Relaxed structures: BiInO3

In BiInO3, every Bi atom was replaced by As, Y, Sb or La. Each began in the structure of BiInO3, and the atoms and the lattice relaxed within its symmetry.

AsInO3 (Pna21), relaxed in PBEsol:
{"group": "Pna2_1", "cell": {"a": 6.039, "b": 5.28, "c": 7.999}, "sites": [["As", "4a", 0.0578, 0.0179, 0.5203], ["In", "4a", 0.0103, 0.5093, 0.7234], ["O", "4a", 0.0394, 0.6627, 0.9682], ["O", "4a", 0.1668, 0.1373, 0.7218], ["O", "4a", 0.1688, 0.1497, 0.131]]}

YInO3 (Pna21), relaxed in PBEsol:
{"group": "Pna2_1", "cell": {"a": 5.774, "b": 5.567, "c": 8.054}, "sites": [["In", "4a", 0.0136, 0.4994, 0.2219], ["O", "4a", 0.0775, 0.635, 0.9638], ["O", "4a", 0.1407, 0.1551, 0.7653], ["O", "4a", 0.223, 0.2015, 0.1279], ["Y", "4a", 0.0504, 0.9904, 0.4857]]}

YInO3 (Pna21), held on the lattice of BiInO3, relaxed in r2SCAN:
{"group": "Pna2_1", "cell": {"a": 5.964, "b": 5.625, "c": 8.436}, "sites": [["In", "4a", 0.0164, 0.498, 0.222], ["O", "4a", 0.0801, 0.632, 0.9616], ["O", "4a", 0.1334, 0.1548, 0.7644], ["O", "4a", 0.2283, 0.204, 0.1265], ["Y", "4a", 0.0452, 0.9916, 0.4901]]}

YInO3 (Pna21), held on the lattice of BiInO3, relaxed in PBEsol:
{"group": "Pna2_1", "cell": {"a": 5.963, "b": 5.631, "c": 8.33}, "sites": [["In", "4a", 0.0169, 0.4982, 0.2224], ["O", "4a", 0.0831, 0.6334, 0.9622], ["O", "4a", 0.1272, 0.1513, 0.7631], ["O", "4a", 0.2301, 0.2052, 0.1247], ["Y", "4a", 0.0446, 0.9928, 0.4921]]}
